LuPSe (P21/m)

This crystal was modelled from YPSe (P21/m) by replacing Y by Lu.

Method
Structure relaxed by PBEsol in the program VASP. Relaxed separately: the machine-learned potential PET-OMat-S, r2SCAN (VASP) and r2SCAN-L (VASP).

Computing times, on virtual CPUs of a shared Intel Xeon server
Method | k-points | One run
PBEsol (VASP) | 10×10×4 | 50 s on 6 CPUs
r2SCAN (VASP) | 10×10×4 | 91 s on 8 CPUs
r2SCAN-L (VASP) | 10×10×4 | 58 s on 12 CPUs
Hartree-Fock (VASP) | 5×6×3 | 18 min on 16 CPUs
HSE06 (VASP) | 5×6×3 | 21 min on 16 CPUs
PET-OMat-S | n/a | under 1 s on 1 CPU
One run is the wall time to compute the 6-atom cell from scratch, at fixed geometry with those k-points, plus any analysis of its bands, orbitals and charges, which differs between methods.

The formation energy's elemental references include orthorhombic P. r2SCAN-L is an orbital-free form of r2SCAN, which takes the density's Laplacian in place of the kinetic energy density.

Structure
The crystal is monoclinic (P21/m). Its primitive cell in extended XYZ format, in Å:
6
Lattice="3.739 0 0.0034 0 3.6719 0 -0.2227 0 8.4258" pbc="T T T"
P 2.608 2.754 0.044
P 0.908 0.918 8.385
Se 0.821 2.754 5.248
Se 2.695 0.918 3.181
Lu 0.815 2.754 2.244
Lu 2.702 0.918 6.185

Stability
At 0 K, PET-OMat-S finds no imaginary vibration in a supercell of 24 atoms.

Properties
Property | Method and value
Formation energy (eV/atom) | PBEsol gives −1.398, PET-OMat-S gives −1.379, r2SCAN gives −1.521
Volume per atom (Å³) | PBEsol gives 19.28, PET-OMat-S gives 20.12, r2SCAN gives 20.12, r2SCAN-L gives 20.15
Bulk modulus (GPa) | PET-OMat-S gives 80

It has no band gap in PBEsol.